Relaxed structures: InAlP2

Biaxial strain was applied to InAlP2 in the (0001) plane. Positive strain is tensile. Indices refer to the conventional cell of the ordered crystal (R3m). On the cubic axes of the simpler crystal in which Al and In aren't told apart, (0001) is of the type {111}. The atoms and the rest of the lattice relaxed, so that the only stress is the imposed one.

InAlP2 (R3m), -2% biaxial strain in the (0001) plane, relaxed in PBE:
{"group": "R3m", "cell": {"a": 3.969, "c": 80.449}, "sites": [["Al", "3a", 0, 0, 0.0024], ["Al", "3a", 0, 0, 0.1248], ["Al", "3a", 0, 0, 0.3749], ["Al", "3a", 0, 0, 0.4973], ["In", "3a", 0, 0, 0.2496], ["In", "3a", 0, 0, 0.6272], ["In", "3a", 0, 0, 0.7496], ["In", "3a", 0, 0, 0.872], ["P", "3a", 0, 0, 0.0954], ["P", "3a", 0, 0, 0.2179], ["P", "3a", 0, 0, 0.3452], ["P", "3a", 0, 0, 0.4676], ["P", "3a", 0, 0, 0.5955], ["P", "3a", 0, 0, 0.7176], ["P", "3a", 0, 0, 0.84], ["P", "3a", 0, 0, 0.973]]}

InAlP2 (R3m), -1% biaxial strain in the (0001) plane, relaxed in PBE:
{"group": "R3m", "cell": {"a": 4.009, "c": 80.005}, "sites": [["Al", "3a", 0, 0, 0.0025], ["Al", "3a", 0, 0, 0.1249], ["Al", "3a", 0, 0, 0.375], ["Al", "3a", 0, 0, 0.4974], ["In", "3a", 0, 0, 0.2498], ["In", "3a", 0, 0, 0.6273], ["In", "3a", 0, 0, 0.7497], ["In", "3a", 0, 0, 0.8722], ["P", "3a", 0, 0, 0.0953], ["P", "3a", 0, 0, 0.2178], ["P", "3a", 0, 0, 0.3451], ["P", "3a", 0, 0, 0.4675], ["P", "3a", 0, 0, 0.5953], ["P", "3a", 0, 0, 0.7175], ["P", "3a", 0, 0, 0.8399], ["P", "3a", 0, 0, 0.9729]]}

InAlP2 (R3m), +1% biaxial strain in the (0001) plane, relaxed in PBE:
{"group": "R3m", "cell": {"a": 4.09, "c": 79.157}, "sites": [["Al", "3a", 0, 0, 0.0026], ["Al", "3a", 0, 0, 0.125], ["Al", "3a", 0, 0, 0.3751], ["Al", "3a", 0, 0, 0.4975], ["In", "3a", 0, 0, 0.25], ["In", "3a", 0, 0, 0.6275], ["In", "3a", 0, 0, 0.75], ["In", "3a", 0, 0, 0.8725], ["P", "3a", 0, 0, 0.0951], ["P", "3a", 0, 0, 0.2176], ["P", "3a", 0, 0, 0.3449], ["P", "3a", 0, 0, 0.4673], ["P", "3a", 0, 0, 0.5951], ["P", "3a", 0, 0, 0.7173], ["P", "3a", 0, 0, 0.8398], ["P", "3a", 0, 0, 0.9726]]}

InAlP2 (R3m), +2% biaxial strain in the (0001) plane, relaxed in PBE:
{"group": "R3m", "cell": {"a": 4.131, "c": 78.757}, "sites": [["Al", "3a", 0, 0, 0.5024], ["Al", "3a", 0, 0, 0.6249], ["Al", "3a", 0, 0, 0.8749], ["Al", "3a", 0, 0, 0.9974], ["In", "3a", 0, 0, 0.1274], ["In", "3a", 0, 0, 0.2499], ["In", "3a", 0, 0, 0.3724], ["In", "3a", 0, 0, 0.7498], ["P", "3a", 0, 0, 0.0275], ["P", "3a", 0, 0, 0.1602], ["P", "3a", 0, 0, 0.2827], ["P", "3a", 0, 0, 0.405], ["P", "3a", 0, 0, 0.5327], ["P", "3a", 0, 0, 0.6552], ["P", "3a", 0, 0, 0.7825], ["P", "3a", 0, 0, 0.905]]}

InAlP2 (R3m), +2% biaxial strain in the (0001) plane, other dimensions held, relaxed in PBE:
{"group": "R3m", "cell": {"a": 4.131, "c": 79.573}, "sites": [["Al", "3a", 0, 0, 0.5025], ["Al", "3a", 0, 0, 0.625], ["Al", "3a", 0, 0, 0.875], ["Al", "3a", 0, 0, 0.9975], ["In", "3a", 0, 0, 0.1274], ["In", "3a", 0, 0, 0.25], ["In", "3a", 0, 0, 0.3724], ["In", "3a", 0, 0, 0.7499], ["P", "3a", 0, 0, 0.0275], ["P", "3a", 0, 0, 0.1602], ["P", "3a", 0, 0, 0.2827], ["P", "3a", 0, 0, 0.4049], ["P", "3a", 0, 0, 0.5327], ["P", "3a", 0, 0, 0.6551], ["P", "3a", 0, 0, 0.7824], ["P", "3a", 0, 0, 0.905]]}
